Relaxed structures: ZrTiV2O8

A uniaxial stress strained ZrTiV2O8 along [100]. Positive strain is tensile. Indices refer to the conventional cell of the ordered crystal (C222). On the tetragonal axes of the simpler crystal in which Ti and Zr aren't told apart, [100] is of the type <110>. The atoms and the rest of the lattice relaxed, so that the only stress is the imposed one.

ZrTiV2O8 (C222), spin-polarized, unstable to distortion according to a learned potential, relaxed in PBEsol (VASP):
{"group": "C222", "cell": {"a": 5.355, "b": 9.748, "c": 5.364}, "sites": [["O", "4g", 0, 0.2195, 0], ["O", "4h", 0, 0.2854, 0.5], ["O", "8l", 0.2421, 0.4481, 0.2605], ["Ti", "2c", 0, 0.5, 0.5], ["V", "4k", 0.25, 0.25, 0.2543], ["Zr", "2a", 0, 0, 0]]}

ZrTiV2O8 (C222), -0.5% uniaxial strain along [100], spin-polarized, relaxed in PBEsol (VASP):
{"group": "C222", "cell": {"a": 5.329, "b": 9.767, "c": 5.377}, "sites": [["O", "4g", 0, 0.2192, 0], ["O", "4h", 0, 0.2855, 0.5], ["O", "8l", 0.2422, 0.4478, 0.2606], ["Ti", "2c", 0, 0.5, 0.5], ["V", "4k", 0.25, 0.25, 0.2543], ["Zr", "2a", 0, 0, 0]]}

ZrTiV2O8 (C222), -1% uniaxial strain along [100], spin-polarized, relaxed in PBEsol (VASP):
{"group": "C222", "cell": {"a": 5.302, "b": 9.787, "c": 5.39}, "sites": [["O", "4g", 0, 0.2189, 0], ["O", "4h", 0, 0.2857, 0.5], ["O", "8l", 0.2423, 0.4475, 0.2607], ["Ti", "2c", 0, 0.5, 0.5], ["V", "4k", 0.25, 0.25, 0.2544], ["Zr", "2a", 0, 0, 0]]}

ZrTiV2O8 (C222), -1.5% uniaxial strain along [100], spin-polarized, relaxed in PBEsol (VASP):
{"group": "C222", "cell": {"a": 5.275, "b": 9.807, "c": 5.402}, "sites": [["O", "4g", 0, 0.2185, 0], ["O", "4h", 0, 0.2859, 0.5], ["O", "8l", 0.2424, 0.4472, 0.2608], ["Ti", "2c", 0, 0.5, 0.5], ["V", "4k", 0.25, 0.25, 0.2544], ["Zr", "2a", 0, 0, 0]]}

ZrTiV2O8 (C222), -1.5% uniaxial strain along [100], other dimensions held, spin-polarized, relaxed in PBEsol (VASP):
{"group": "C222", "cell": {"a": 5.275, "b": 9.748, "c": 5.364}, "sites": [["O", "4g", 0, 0.2197, 0], ["O", "4h", 0, 0.2852, 0.5], ["O", "8l", 0.2423, 0.4477, 0.2607], ["Ti", "2c", 0, 0.5, 0.5], ["V", "4k", 0.25, 0.25, 0.2541], ["Zr", "2a", 0, 0, 0]]}
